Relaxed structures: ThRh4B4

In ThRh4B4, one Th atom in 4 was replaced by Ba, Gd or Dy. All runs used one cell of 36 atoms, in which the atoms and the lattice relaxed.

ThRh4B4 (P42/nmc), relaxed in PBEsol:
{"group": "P4_2/nmc", "origin": 2, "cell": {"a": 5.332, "c": 7.494}, "sites": [["B", "8g", 0.082, 0.25, 0.0973], ["Rh", "8g", 0.001, 0.25, 0.3938], ["Th", "2a", 0.25, 0.75, 0.25]]}

ThRh4B4 (P42/nmc), relaxed in r2SCAN:
{"group": "P4_2/nmc", "origin": 2, "cell": {"a": 5.361, "c": 7.552}, "sites": [["B", "8g", 0.0828, 0.25, 0.0971], ["Rh", "8g", 0.0007, 0.25, 0.3945], ["Th", "2a", 0.25, 0.75, 0.25]]}

ThRh4B4 (P42/nmc), relaxed in HSE06:
{"group": "P4_2/nmc", "origin": 2, "cell": {"a": 5.332, "c": 7.527}, "sites": [["B", "8g", 0.0815, 0.25, 0.0965], ["Rh", "8g", 0.0008, 0.25, 0.3953], ["Th", "2a", 0.25, 0.75, 0.25]]}

ThRh4B4 (P42/nmc), relaxed in HSEsol:
{"group": "P4_2/nmc", "origin": 2, "cell": {"a": 5.305, "c": 7.476}, "sites": [["B", "8g", 0.0808, 0.25, 0.0963], ["Rh", "8g", 0.001, 0.25, 0.3948], ["Th", "2a", 0.25, 0.75, 0.25]]}

Ba substituting for Th in ThRh4B4 (P42/nmc), 1 in 4, relaxed in PBEsol:
{"group": "I-42m", "cell": {"a": 7.565, "c": 14.996}, "sites": [["B", "8i", 0.1655, 0.1655, 0.6742], ["B", "8i", 0.1672, 0.1672, 0.1746], ["B", "16j", 0.1617, 0.3306, 0.422], ["Ba", "2a", 0, 0, 0], ["Rh", "8i", 0.1243, 0.1243, 0.3203], ["Rh", "8i", 0.1268, 0.1268, 0.8199], ["Rh", "16j", 0.1229, 0.3745, 0.572], ["Th", "2b", 0, 0, 0.5], ["Th", "4d", 0, 0.5, 0.25]]}

Ba substituting for Th in ThRh4B4 (P42/nmc), 1 in 4, relaxed in r2SCAN:
{"group": "I-42m", "cell": {"a": 7.61, "c": 15.12}, "sites": [["B", "8i", 0.1656, 0.1656, 0.6744], ["B", "8i", 0.1679, 0.1679, 0.1748], ["B", "16j", 0.1618, 0.33, 0.4215], ["Ba", "2a", 0, 0, 0], ["Rh", "8i", 0.124, 0.124, 0.3204], ["Rh", "8i", 0.1268, 0.1268, 0.8197], ["Rh", "16j", 0.1222, 0.3742, 0.5726], ["Th", "2b", 0, 0, 0.5], ["Th", "4d", 0, 0.5, 0.25]]}

Ba substituting for Th in ThRh4B4 (P42/nmc), 1 in 4, relaxed in HSE06:
{"group": "I-42m", "cell": {"a": 7.568, "c": 15.062}, "sites": [["B", "8i", 0.1645, 0.1645, 0.6743], ["B", "8i", 0.1678, 0.1678, 0.1748], ["B", "16j", 0.1603, 0.3303, 0.4211], ["Ba", "2a", 0, 0, 0], ["Rh", "8i", 0.1239, 0.1239, 0.3207], ["Rh", "8i", 0.1271, 0.1271, 0.8206], ["Rh", "16j", 0.1227, 0.3746, 0.5729], ["Th", "2b", 0, 0, 0.5], ["Th", "4d", 0, 0.5, 0.25]]}

Ba substituting for Th in ThRh4B4 (P42/nmc), 1 in 4, relaxed in HSEsol:
{"group": "I-42m", "cell": {"a": 7.527, "c": 14.956}, "sites": [["B", "8i", 0.1644, 0.1644, 0.6741], ["B", "8i", 0.1673, 0.1673, 0.1745], ["B", "16j", 0.16, 0.3307, 0.4213], ["Ba", "2a", 0, 0, 0], ["Rh", "8i", 0.124, 0.124, 0.3206], ["Rh", "8i", 0.127, 0.127, 0.8206], ["Rh", "16j", 0.1231, 0.3748, 0.5725], ["Th", "2b", 0, 0, 0.5], ["Th", "4d", 0, 0.5, 0.25]]}

Gd substituting for Th in ThRh4B4 (P42/nmc), 1 in 4, spin-polarized, relaxed in PBEsol:
{"group": "I-42m", "cell": {"a": 7.527, "c": 14.936}, "sites": [["B", "8i", 0.165, 0.165, 0.1722], ["B", "8i", 0.1668, 0.1668, 0.675], ["B", "16j", 0.1656, 0.3342, 0.4239], ["Gd", "2a", 0, 0, 0], ["Rh", "8i", 0.1249, 0.1249, 0.8226], ["Rh", "8i", 0.1254, 0.1254, 0.3217], ["Rh", "16j", 0.1243, 0.3739, 0.0715], ["Th", "2b", 0, 0, 0.5], ["Th", "4d", 0, 0.5, 0.25]]}

Gd substituting for Th in ThRh4B4 (P42/nmc), 1 in 4, spin-polarized, relaxed in r2SCAN:
{"group": "I-42m", "cell": {"a": 7.566, "c": 15.048}, "sites": [["B", "8i", 0.1653, 0.1653, 0.1719], ["B", "8i", 0.1672, 0.1672, 0.675], ["B", "16j", 0.166, 0.3339, 0.9239], ["Gd", "2a", 0, 0, 0], ["Rh", "8i", 0.1248, 0.1248, 0.8229], ["Rh", "8i", 0.1253, 0.1253, 0.3222], ["Rh", "16j", 0.124, 0.374, 0.0718], ["Th", "2b", 0, 0, 0.5], ["Th", "4d", 0, 0.5, 0.25]]}

Gd substituting for Th in ThRh4B4 (P42/nmc), 1 in 4, spin-polarized, relaxed in HSE06:
{"group": "I-42m", "cell": {"a": 7.529, "c": 14.998}, "sites": [["B", "8i", 0.1651, 0.1651, 0.1718], ["B", "8i", 0.1661, 0.1661, 0.6746], ["B", "16j", 0.1647, 0.3343, 0.4234], ["Gd", "2a", 0, 0, 0], ["Rh", "8i", 0.125, 0.125, 0.8234], ["Rh", "8i", 0.1252, 0.1252, 0.3226], ["Rh", "16j", 0.1239, 0.3739, 0.0721], ["Th", "2b", 0, 0, 0.5], ["Th", "4d", 0, 0.5, 0.25]]}

Gd substituting for Th in ThRh4B4 (P42/nmc), 1 in 4, spin-polarized, relaxed in HSEsol:
{"group": "I-42m", "cell": {"a": 7.489, "c": 14.899}, "sites": [["B", "8i", 0.1646, 0.1646, 0.1716], ["B", "8i", 0.1659, 0.1659, 0.6746], ["B", "16j", 0.1644, 0.3344, 0.4235], ["Gd", "2a", 0, 0, 0], ["Rh", "8i", 0.125, 0.125, 0.8234], ["Rh", "8i", 0.1253, 0.1253, 0.3222], ["Rh", "16j", 0.1237, 0.3736, 0.0719], ["Th", "2b", 0, 0, 0.5], ["Th", "4d", 0, 0.5, 0.25]]}
